Relaxed structures: BaPtTe

In BaPtTe, one Pt atom in 8 was replaced by Cu or Pd. All runs used one cell of 24 atoms, in which the atoms and the lattice relaxed.

BaPtTe (P63/mmc), relaxed in PBEsol (VASP):
{"group": "P6_3/mmc", "cell": {"a": 4.61, "c": 9.172}, "sites": [["Ba", "2a", 0, 0, 0], ["Pt", "2c", "1/3", "2/3", 0.25], ["Te", "2d", "1/3", "2/3", 0.75]]}

BaPtTe (P63/mmc), relaxed in GAM (VASP):
{"group": "P6_3/mmc", "cell": {"a": 4.777, "c": 9.465}, "sites": [["Ba", "2a", 0, 0, 0], ["Pt", "2d", "1/3", "2/3", 0.75], ["Te", "2c", "1/3", "2/3", 0.25]]}

Cu substituting for Pt in BaPtTe (P63/mmc), 1 in 8, relaxed in r2SCAN (VASP):
{"group": "P-6m2", "cell": {"a": 9.305, "c": 9.351}, "sites": [["Ba", "2h", "1/3", "2/3", 0.2522], ["Ba", "6n", 0.3398, 0.1699, 0.2438], ["Cu", "1b", 0, 0, 0.5], ["Pt", "1e", "2/3", "1/3", 0], ["Pt", "3j", 0.1661, 0.3323, 0], ["Pt", "3k", 0.0007, 0.5003, 0.5], ["Te", "1a", 0, 0, 0], ["Te", "1f", "2/3", "1/3", 0.5], ["Te", "3j", 0.0029, 0.5015, 0], ["Te", "3k", 0.1632, 0.3264, 0.5]]}

Cu substituting for Pt in BaPtTe (P63/mmc), 1 in 8, relaxed in PBEsol (VASP):
{"group": "P-6m2", "cell": {"a": 9.211, "c": 9.174}, "sites": [["Ba", "2h", "1/3", "2/3", 0.2521], ["Ba", "6n", 0.3394, 0.1697, 0.2443], ["Cu", "1b", 0, 0, 0.5], ["Pt", "1e", "2/3", "1/3", 0], ["Pt", "3j", 0.1663, 0.3325, 0], ["Pt", "3k", 0.0009, 0.5005, 0.5], ["Te", "1a", 0, 0, 0], ["Te", "1f", "2/3", "1/3", 0.5], ["Te", "3j", 0.0026, 0.5013, 0], ["Te", "3k", 0.1631, 0.3263, 0.5]]}

Cu substituting for Pt in BaPtTe (P63/mmc), 1 in 8, relaxed in GAM (VASP):
{"group": "P-6m2", "cell": {"a": 9.544, "c": 9.518}, "sites": [["Ba", "2h", "1/3", "2/3", 0.2485], ["Ba", "6n", 0.3406, 0.1703, 0.2571], ["Cu", "1a", 0, 0, 0], ["Pt", "1f", "2/3", "1/3", 0.5], ["Pt", "3j", 0.5004, 0.0008, 0], ["Pt", "3k", 0.166, 0.332, 0.5], ["Te", "1b", 0, 0, 0.5], ["Te", "1e", "2/3", "1/3", 0], ["Te", "3j", 0.1645, 0.3291, 0], ["Te", "3k", 0.0034, 0.5017, 0.5]]}

Pd substituting for Pt in BaPtTe (P63/mmc), 1 in 8, relaxed in r2SCAN (VASP):
{"group": "P-6m2", "cell": {"a": 9.342, "c": 9.269}, "sites": [["Ba", "2h", "1/3", "2/3", 0.2507], ["Ba", "6n", 0.335, 0.1675, 0.2492], ["Pd", "1b", 0, 0, 0.5], ["Pt", "1e", "2/3", "1/3", 0], ["Pt", "3j", 0.1665, 0.333, 0], ["Pt", "3k", 0.5006, 0.0012, 0.5], ["Te", "1a", 0, 0, 0], ["Te", "1f", "2/3", "1/3", 0.5], ["Te", "3j", 0.0005, 0.5003, 0], ["Te", "3k", 0.1669, 0.3339, 0.5]]}

Pd substituting for Pt in BaPtTe (P63/mmc), 1 in 8, relaxed in PBEsol (VASP):
{"group": "P-6m2", "cell": {"a": 9.214, "c": 9.18}, "sites": [["Ba", "2i", "2/3", "1/3", 0.2515], ["Ba", "6n", 0.1658, 0.3316, 0.2495], ["Pd", "1d", "1/3", "2/3", 0.5], ["Pt", "1a", 0, 0, 0], ["Pt", "3j", 0.0002, 0.5001, 0], ["Pt", "3k", 0.3331, 0.1665, 0.5], ["Te", "1b", 0, 0, 0.5], ["Te", "1c", "1/3", "2/3", 0], ["Te", "3j", 0.3339, 0.1669, 0], ["Te", "3k", 0.0005, 0.5002, 0.5]]}

Pd substituting for Pt in BaPtTe (P63/mmc), 1 in 8, relaxed in GAM (VASP):
{"group": "P-6m2", "cell": {"a": 9.572, "c": 9.438}, "sites": [["Ba", "2h", "1/3", "2/3", 0.2512], ["Ba", "6n", 0.3353, 0.1676, 0.2495], ["Pd", "1b", 0, 0, 0.5], ["Pt", "1e", "2/3", "1/3", 0], ["Pt", "3j", 0.1664, 0.3328, 0], ["Pt", "3k", 0.501, 0.0021, 0.5], ["Te", "1a", 0, 0, 0], ["Te", "1f", "2/3", "1/3", 0.5], ["Te", "3j", 0.0007, 0.5003, 0], ["Te", "3k", 0.1677, 0.3355, 0.5]]}
